Relaxed structures: BiRuO3

In BiRuO3, every Ru atom was replaced by Sc, Ti or Fe. Each began in the structure of BiRuO3, and the atoms and the lattice relaxed within its symmetry.

BiRuO3 (Pm-3m), spin-polarized, unstable to distortion according to a learned potential, relaxed in PBEsol (GPAW):
{"group": "Pm-3m", "cell": {"a": 3.922}, "sites": [["Bi", "1a", 0, 0, 0], ["O", "3c", 0, 0.5, 0.5], ["Ru", "1b", 0.5, 0.5, 0.5]]}

BiScO3 (Pm-3m), unstable to distortion according to a learned potential, relaxed in PBEsol (GPAW):
{"group": "Pm-3m", "cell": {"a": 4.022}, "sites": [["Bi", "1a", 0, 0, 0], ["O", "3c", 0, 0.5, 0.5], ["Sc", "1b", 0.5, 0.5, 0.5]]}

BiTiO3 (Pm-3m), unstable to distortion according to a learned potential, relaxed in PBEsol (GPAW):
{"group": "Pm-3m", "cell": {"a": 3.925}, "sites": [["Bi", "1a", 0, 0, 0], ["O", "3c", 0, 0.5, 0.5], ["Ti", "1b", 0.5, 0.5, 0.5]]}

BiScO3 (Pm-3m), held on the lattice of BiRuO3, relaxed in PBEsol (GPAW):
{"group": "Pm-3m", "cell": {"a": 3.922}, "sites": [["Bi", "1a", 0, 0, 0], ["O", "3c", 0, 0.5, 0.5], ["Sc", "1b", 0.5, 0.5, 0.5]]}
